Relaxed structures: InAlP2

In InAlP2, one In atom in 7 was replaced by Zn or Pb. All runs used one cell of 28 atoms, in which the atoms and the lattice relaxed.

Zn substituting for In in InAlP2 (R3m), 1 in 7, relaxed in PBE (GPAW):
{"group": "R3", "cell": {"a": 10.599, "c": 19.865}, "sites": [["Al", "3a", 0, 0, 0.5005], ["Al", "9b", 0.0473, 0.8106, 0.1654], ["Al", "9b", 0.1461, 0.4327, 0.5013], ["In", "9b", 0.0499, 0.8068, 0.6653], ["In", "9b", 0.1435, 0.4235, 0.9994], ["P", "3a", 0, 0, 0.3811], ["P", "3a", 0, 0, 0.8758], ["P", "9b", 0.0436, 0.8216, 0.0462], ["P", "9b", 0.0472, 0.8084, 0.5361], ["P", "9b", 0.1425, 0.428, 0.8702], ["P", "9b", 0.1441, 0.4283, 0.3815], ["Zn", "3a", 0, 0, 0.9963]]}
